Relaxed structures: MoPt2

Biaxial strain was applied to MoPt2 in the (001) plane. Positive strain is tensile. The atoms and the rest of the lattice relaxed, so that the only stress is the imposed one.

MoPt2 (Immm), -1.2% biaxial strain in the (001) plane, relaxed in PBE (VASP):
{"group": "Immm", "cell": {"a": 2.746, "b": 3.925, "c": 8.429}, "sites": [["Mo", "2a", 0, 0, 0], ["Pt", "4i", 0, 0, 0.3372]]}

MoPt2 (Immm), +1.2% biaxial strain in the (001) plane, relaxed in PBE (VASP):
{"group": "Immm", "cell": {"a": 2.813, "b": 4.021, "c": 8.293}, "sites": [["Mo", "2a", 0, 0, 0], ["Pt", "4i", 0, 0, 0.3362]]}

MoPt2 (Immm), +2.4% biaxial strain in the (001) plane, relaxed in PBE (VASP):
{"group": "Immm", "cell": {"a": 2.846, "b": 4.068, "c": 8.236}, "sites": [["Mo", "2a", 0, 0, 0], ["Pt", "4i", 0, 0, 0.3356]]}

MoPt2 (Immm), +2.4% biaxial strain in the (001) plane, other dimensions held, relaxed in PBE (VASP):
{"group": "Immm", "cell": {"a": 2.846, "b": 4.068, "c": 8.357}, "sites": [["Mo", "2a", 0, 0, 0], ["Pt", "4i", 0, 0, 0.3363]]}
